Orthorhombic Ca2MgPdCd from first principles

Ca2MgPdCd was built from Ca2MgPdZn (Imm2; itself made from Ca2Pd2Cd by substitution) by replacing Zn by Cd.

Structure relaxed by PBEsol in the program VASP. Relaxed separately: the machine-learned potential PET-OMat-S.

Computing times, on virtual CPUs of a shared server
Method | k-points | One run
PBEsol (VASP) | 11×11×11 | 4.1 min on 2 CPUs
PET-OMat-S | n/a | 1 s on 1 CPU
One run is the wall time to compute the 5-atom cell from scratch, at fixed geometry with those k-points, plus any analysis of its bands, orbitals and charges, which differs between methods.

The density of states is a broadened average over interpolated bands, and can be 20% or more from the value at the Fermi level itself.

{"space_group": "Imm2 (No. 44)", "abc_angstrom": [4.478, 9.038, 6.112], "angles": [90, 90, 90], "sites": [["Mg", "2a", 0, 0, 0.9767], ["Ca", "4d", 0, 0.2024, 0.5042], ["Cd", "2b", 0.5, 0, 0.28], ["Pd", "2b", 0, 0.5, 0.2348]]}

At 0 K, PET-OMat-S finds a vibration that is very soft or unstable.

Property | Method and value
Formation energy (eV/atom) | PBEsol gives −0.424, PET-OMat-S gives −0.453
Volume per atom (Å³) | PBEsol gives 24.74, PET-OMat-S gives 26.02
Bulk modulus (GPa) | PET-OMat-S gives 40
Density of states at E_F (states/eV per atom) | PBEsol gives 0.60

It has no band gap in PBEsol.